Crystal record: LiScZn4Ge4 (P4mm)

This crystal was derived from LiLaAu4Ge4 (P4mm; itself made from LaPt2Ge2 by substitution) by replacing Au by Zn, then replacing La by Sc.

Method
Structure relaxed by PBEsol in the program GPAW. Also run on that structure: r2SCAN (VASP). Relaxed separately: the machine-learned potential SevenNet-0.

Computing times, on virtual CPUs of a shared server
Method | k-points | One run
PBEsol (GPAW) | 8×8×3 | 2.9 min on 2 CPUs
r2SCAN (VASP) | 8×8×3 | not given
SevenNet-0 | n/a | under 1 s on 1 CPU
One run is the wall time to compute the 10-atom cell from scratch, at fixed geometry with those k-points, plus any analysis of its bands, orbitals and charges, which differs between methods.

The density of states is a broadened average over interpolated bands, and can be 20% or more from the value at the Fermi level itself.

Structure
The crystal is tetragonal (P4mm). Its primitive cell in JSON:
{"lattice_angstrom": [[2.8648, 0.0, 2.8648], [2.8648, 0.0, -2.8648], [0.0, 10.7665, 0.0]], "species": ["Li", "Ge", "Ge", "Ge", "Ge", "Sc", "Zn", "Zn", "Zn", "Zn"], "fractional": [[0.5, 0.5, 0.786], [0.5, 0.0, 0.4915], [0.0, 0.5, 0.4915], [0.0, 0.0, 0.8597], [0.5, 0.5, 0.1403], [0.0, 0.0, 0.2431], [0.5, 0.0, 0.9969], [0.0, 0.5, 0.9969], [0.0, 0.0, 0.6388], [0.5, 0.5, 0.3553]]}

Properties
Formation energy (eV/atom): PBEsol gives −0.140, SevenNet-0 gives −0.163
Volume per atom (Å³): PBEsol gives 17.67, SevenNet-0 gives 18.33
Density of states at E_F (states/eV per atom): PBEsol gives 0.33, r2SCAN gives 0.26

It has no band gap in PBEsol.

Stability
At 0 K, SevenNet-0 finds a vibration that is very soft or unstable.